Rb2MnBr2Cl2 (I4/mmm)

Rb2MnBr2Cl2 was modelled from Rb2MnBr4 (I4/mmm) by making a 1 + 1 superlattice of Br and Cl (110) planes.

Method
PBEsol: plane-wave DFT (VASP), gave the structure
HSE06: hybrid DFT (our DFT code), at the PBEsol geometry

Computing times, on virtual CPUs of a shared AMD EPYC server
Method | k-points | One run
PBEsol (VASP) | 5×5×5 | not given
MGGAC (VASP) | 5×5×5 | not given
r2SCAN (our DFT code) | 5×5×5 | 28 s on 1 CPU
HSE06 (our DFT code) | 3×3×3 | 60 s on 1 CPU
DD-r2SCANH (our DFT code) | 3×3×3 | 58 s on 2 CPUs
PBEsol+DMFT (w2dynamics) | 8×8×8 | not given
One run is the wall time to compute the 7-atom cell from scratch, at fixed geometry with those k-points, plus any analysis of its bands, orbitals and charges, which differs between methods. One run of DD-r2SCANH (our DFT code) leaves out the run for its permittivity. DMFT's k-points and times are for primitive cells, which can have fewer atoms, and one run covers its bands and all the iterations of its loop.

The formation energy's elemental references include the Br2 molecule and antiferromagnetic fcc Mn. Bulk Rb2MnBr2Cl2 (1 + 1 superlattice) was computed with parallel spins. At its relaxed geometry under PBEsol, one antiparallel start ends about 85 meV per magnetic atom lower, so the moment, gap and stability given are not the ground state's.

Structure
The crystal is tetragonal (I4/mmm). Its primitive cell in POSCAR format:
Rb2MnBr2Cl2
1.0
3.5444 0 3.5444
3.5444 0 -3.5444
-3.5444 8.3872 0
Mn Cl Br Rb
1 2 2 2
Direct
0 0 0
0.5 0 0
0 0.5 0
0.1579 0.1579 0.3158
0.8421 0.8421 0.6842
0.363 0.363 0.7259
0.637 0.637 0.2741

Properties
Band gap (eV): PBEsol gives 0.88, HSE06 gives 3.98
Formation energy (eV/atom): PBEsol gives −1.555
Spin moment per atom (μB): PBEsol gives 0.71, HSE06 gives 0.71
Volume per atom (Å³): PBEsol gives 30.10

In PBEsol the valence edge is mainly Mn d and Cl p; the conduction edge is mainly Mn d. The hybrid DD-r2SCANH in our DFT code disagrees on the band gap, giving 5.91 eV. The machine-learned potential PET-OMat-S disagrees on the volume per atom, giving 32.40 Å³. Dynamical mean-field theory (PBEsol+DMFT in w2dynamics; U = 6.8 eV and J = 0.76 eV on Mn d; a static U of 3 eV on Br p and 4 eV on Cl p) describes the paramagnet at 600 K. Such results depend on U and J, and a gap is typically 0.6 eV off. The paramagnet is an insulator, whose gap is set by a wide band with few states. It has a gap of about 4.5 eV and unscreened d moments of up to 4.8 μB.

Experiment
The measured lattice constant a is 5.073 Å (Witteveen, 1973), while PBEsol gives 5.013 Å. The measured lattice constant c is 16.924 Å (Witteveen, 1973), while PBEsol gives 16.774 Å. The measured volume per atom is 31.11 Å³ (Witteveen, 1973), while PBEsol gives 30.10 Å³.

Stability
At 0 K, PBEsol in our DFT code finds no imaginary vibration at the zone centre.